Computed properties of Cu4TeSeS2 (P1)

Cu4TeSeS2 was built from Ag2TeS (Cmc21) by replacing Ag by Cu, then replacing 50% of the Te by Se in an ordered pattern.

Method
PBEsol: plane-wave DFT, gave the structure
HSE06: hybrid DFT, at the PBEsol geometry
r2SCAN: meta-GGA DFT, relaxed for itself

Computing times, on virtual CPUs of a shared AMD EPYC server
Method | k-points | One run
PBEsol | 6×6×6 | 4.3 min on 2 CPUs
r2SCAN | 6×6×6 | 1.8 min on 4 CPUs
HSE06 | 6×6×6 | 2.9 min on 16 CPUs
HSE12s | 6×6×6 | 2.9 min on 16 CPUs
One run is the wall time to compute the 16-atom cell from scratch, at fixed geometry with those k-points, plus any analysis of its bands, orbitals and charges, which differs between methods.

The formation energy's elemental references include the S8 molecule. HSE06 tends to make a metal's bands too wide and its moments too large, so a GGA is often nearer to measurement. The density of states is a broadened average over interpolated bands, and can be 20% or more from the value at the Fermi level itself.

Properties
Property | Method and value
Formation energy (eV/atom) | PBEsol gives −0.045, r2SCAN gives −0.088
Volume per atom (Å³) | PBEsol gives 18.52, r2SCAN gives 19.53
Density of states within 0.4 eV of E_F (states/eV per atom) | PBEsol gives 0.25, HSE06 gives 0.09, r2SCAN gives 0.24

It has no band gap in PBEsol. It has none in HSE06 or HSE12s either. The machine-learned potential PET-OMAD-S has no result, as it relaxes the crystal to another structure.

Structure
Triclinic, P1 (No. 1), with a = 5.261 Å, b = 7.667 Å, c = 8.650 Å, α = 110.4°, β = 99.9°, γ = 107.6°
S (0.620, 0.226, 0.155), (0.128, 0.729, 0.156), (0.288, 0.678, 0.647), (0.777, 0.179, 0.665)
Cu (0.309, 0.532, 0.990), (0.859, 0.072, 0.004), (0.896, 0.673, 0.490), (0.428, 0.222, 0.513), (0.925, 0.493, 0.692), (0.364, 0.996, 0.681), (0.039, 0.452, 0.201), (0.546, 0.928, 0.165)
Te (0.731, 0.696, 0.910), (0.928, 0.972, 0.419)
Se (0.256, 0.196, 0.924), (0.419, 0.469, 0.413)